Relaxed structures: LaCuO3

In LaCuO3, every Cu atom was replaced by Ag or Au. Each began in the structure of LaCuO3, and the atoms and the lattice relaxed within its symmetry.

LaCuO3 (R-3c), relaxed in AM05 (VASP):
{"group": "R-3c", "cell": {"a": 5.485, "c": 13.045}, "sites": [["Cu", "6b", 0, 0, 0], ["La", "6a", 0, 0, 0.25], ["O", "18e", 0, 0.4446, 0.25]]}

LaCuO3 (R-3c), relaxed in r2SCAN+D3(BJ) (our DFT code):
{"group": "R-3c", "cell": {"a": 5.465, "c": 13.136}, "sites": [["Cu", "6b", 0, 0, 0], ["La", "6a", 0, 0, 0.25], ["O", "18e", 0, 0.4535, 0.25]]}

LaAgO3 (R-3c), unstable to distortion according to a learned potential, relaxed in AM05 (VASP):
{"group": "R-3c", "cell": {"a": 5.853, "c": 13.382}, "sites": [["Ag", "6b", 0, 0, 0], ["La", "6a", 0, 0, 0.25], ["O", "18e", 0, 0.403, 0.25]]}

LaAgO3 (R-3c), unstable to distortion according to a learned potential, relaxed in r2SCAN+D3(BJ) (our DFT code):
{"group": "R-3c", "cell": {"a": 5.864, "c": 13.433}, "sites": [["Ag", "6b", 0, 0, 0], ["La", "6a", 0, 0, 0.25], ["O", "18e", 0, 0.4055, 0.25]]}

LaAgO3 (R-3c), unstable to distortion according to a learned potential, relaxed in HSE06 (our DFT code):
{"group": "R-3c", "cell": {"a": 5.856, "c": 13.525}, "sites": [["Ag", "6b", 0, 0, 0], ["La", "6a", 0, 0, 0.25], ["O", "18e", 0, 0.4054, 0.25]]}

LaAuO3 (R-3c), unstable to distortion according to a learned potential, relaxed in AM05 (VASP):
{"group": "R-3c", "cell": {"a": 5.959, "c": 13.321}, "sites": [["Au", "6b", 0, 0, 0], ["La", "6a", 0, 0, 0.25], ["O", "18e", 0, 0.3956, 0.25]]}

LaAuO3 (R-3c), unstable to distortion according to a learned potential, relaxed in r2SCAN+D3(BJ) (our DFT code):
{"group": "R-3c", "cell": {"a": 5.973, "c": 13.356}, "sites": [["Au", "6b", 0, 0, 0], ["La", "6a", 0, 0, 0.25], ["O", "18e", 0, 0.3977, 0.25]]}

LaAuO3 (R-3c), unstable to distortion according to a learned potential, relaxed in HSE06 (our DFT code):
{"group": "R-3c", "cell": {"a": 5.948, "c": 13.507}, "sites": [["Au", "6b", 0, 0, 0], ["La", "6a", 0, 0, 0.25], ["O", "18e", 0, 0.3985, 0.25]]}

LaAgO3 (R-3c), held on the lattice of LaCuO3, relaxed in r2SCAN (our DFT code):
{"group": "R-3c", "cell": {"a": 5.487, "c": 13.176}, "sites": [["Ag", "6b", 0, 0, 0], ["La", "6a", 0, 0, 0.25], ["O", "18e", 0, 0.4177, 0.25]]}

LaAgO3 (R-3c), held on the lattice of LaCuO3, relaxed in PBEsol (our DFT code):
{"group": "R-3c", "cell": {"a": 5.472, "c": 13.045}, "sites": [["Ag", "6b", 0, 0, 0], ["La", "6a", 0, 0, 0.25], ["O", "18e", 0, 0.4158, 0.25]]}

LaAgO3 (R-3c), held on the lattice of LaCuO3, relaxed in AM05 (VASP):
{"group": "R-3c", "cell": {"a": 5.485, "c": 13.044}, "sites": [["Ag", "6b", 0, 0, 0], ["La", "6a", 0, 0, 0.25], ["O", "18e", 0, 0.415, 0.25]]}

LaAgO3 (R-3c), held on the lattice of LaCuO3, relaxed in r2SCAN+D3(BJ) (our DFT code):
{"group": "R-3c", "cell": {"a": 5.466, "c": 13.135}, "sites": [["Ag", "6b", 0, 0, 0], ["La", "6a", 0, 0, 0.25], ["O", "18e", 0, 0.4183, 0.25]]}

LaAgO3 (R-3c), held on the lattice of LaCuO3, relaxed in HSE06 (our DFT code):
{"group": "R-3c", "cell": {"a": 5.487, "c": 13.138}, "sites": [["Ag", "6b", 0, 0, 0], ["La", "6a", 0, 0, 0.25], ["O", "18e", 0, 0.417, 0.25]]}
